Computed properties of Ba4InO (I41/a)

The starting structure is a calculated one from the Alexandria database (agm003733740).

We optimised the atoms and lattice with plane-wave r2SCAN in our DFT code, keeping the symmetry. We then ran the hybrid HSE06 (our DFT code) on the result. For comparison we relaxed it with PBEsol (our DFT code) and the machine-learned potential SevenNet-0.

Computing times, on virtual CPUs of a shared AMD EPYC server
Method | k-points | One run
r2SCAN (our DFT code) | 5×5×5 | 84 s on 1 CPU
r2SCAN (VASP) | 5×5×5 | not given
PBEsol (our DFT code) | 5×5×5 | 56 s on 1 CPU
r2SCAN+rVV10 (our DFT code) | 5×5×5 | 32 s on 2 CPUs
TM (VASP) | 5×5×5 | not given
mBEEF (VASP) | 5×5×5 | not given
HSE06 (our DFT code) | 5×5×5 | 3.6 min on 12 CPUs
SevenNet-0 | n/a | under 1 s on 1 CPU
One run is the wall time to compute the 12-atom cell from scratch, at fixed geometry with those k-points, plus any analysis of its bands, orbitals and charges, which differs between methods.

HSE06 tends to make a metal's bands too wide and its moments too large, so a GGA is often nearer to measurement. The density of states is a broadened average over interpolated bands, and can be 20% or more from the value at the Fermi level itself.

Property | r2SCAN | HSE06 | PBEsol | SevenNet-0
Formation energy (eV/atom) | −1.072 | n/a | −0.970 | −1.020
Volume per atom (Å³) | 44.48 | n/a | 42.02 | 47.51
Density of states within 0.4 eV of E_F (states/eV per atom) | 0.91 | 0.78 | 1.04 | n/a
Highest phonon at Γ (cm⁻¹) | n/a | n/a | 254 | 196

It has no band gap in r2SCAN, and the states at the Fermi level are mainly Ba d and In p. It has none in HSE06 either.

At 0 K, PBEsol finds almost no stiffness against one strain.

The crystal is tetragonal (I41/a). Its primitive cell in POSCAR format:
Ba4InO
1.0
0 -7.6027 0
-7.6027 0 0
3.8013 -3.8013 -9.2336
O In Ba
2 2 8
Direct
0.25 0.25 0.5
0.5 0.5 0
0.75 0.75 0.5
0 0 0
0.1755 0.4389 0.1416
0.5745 0.3111 0.3584
0.0474 0.5745 0.6416
0.7026 0.1755 0.8584
0.683 0.7026 0.1416
0.067 0.0474 0.3584
0.3111 0.067 0.6416
0.4389 0.683 0.8584